IrRuNi2Al6 (Amm2)

This crystal was modelled from RuNiAl3 (I4mm; itself made from Ru2Al3 by substitution) by making a 1 + 1 superlattice of Ru and Ir (110) planes.

How was it computed?
PBEsol: plane-wave DFT (our DFT code), gave the structure
MACE-MPA-0: machine-learned potential, relaxed for itself
r2SCAN: meta-GGA DFT (VASP), at the PBEsol geometry

Computing times, on virtual CPUs of a shared Intel Xeon (Granite Rapids) server
Method | k-points | One run
PBEsol (our DFT code) | 7×7×7 | 92 s on 1 CPU
r2SCAN (VASP) | 7×7×7 | not given
MACE-MPA-0 | n/a | under 1 s on 1 CPU
One run is the wall time to compute the 10-atom cell from scratch, at fixed geometry with those k-points, plus any analysis of its bands, orbitals and charges, which differs between methods.

The density of states is a broadened average over interpolated bands, and can be 20% or more from the value at the Fermi level itself. The properties listed below are for a state with no moment on Ni.

Where are the atoms?
data_IrRuNi2Al6
_symmetry_space_group_name_H-M 'Amm2'
_symmetry_Int_Tables_number 38
_cell_length_a 4.321
_cell_length_b 4.323
_cell_length_c 13.956
_cell_angle_alpha 90
_cell_angle_beta 90
_cell_angle_gamma 90
loop_
_atom_site_label
_atom_site_fract_x
_atom_site_fract_y
_atom_site_fract_z
Al1 0 0 0.997
Al2 0.5 0 0.4962
Al3 0 0 0.1968
Al4 0.5 0 0.6969
Al5 0 0 0.8112
Al6 0.5 0 0.3092
Ni1 0 0 0.3936
Ni2 0.5 0 0.8941
Ir1 0 0 0.6022
Ru1 0.5 0 0.1029

What does the calculation predict?
Method | Formation energy (eV/atom) | Volume per atom (Å³) | Bulk modulus (GPa) | Density of states within 0.4 eV of E_F (states/eV per atom)
PBEsol | −0.637 | 13.04 | n/a | 0.26
MACE-MPA-0 | −0.645 | 13.13 | 182 | n/a
r2SCAN | n/a | n/a | n/a | 0.22

It has no band gap in PBEsol.

What is known of its stability?
At 0 K, MACE-MPA-0 finds no imaginary vibration in a supercell of 40 atoms.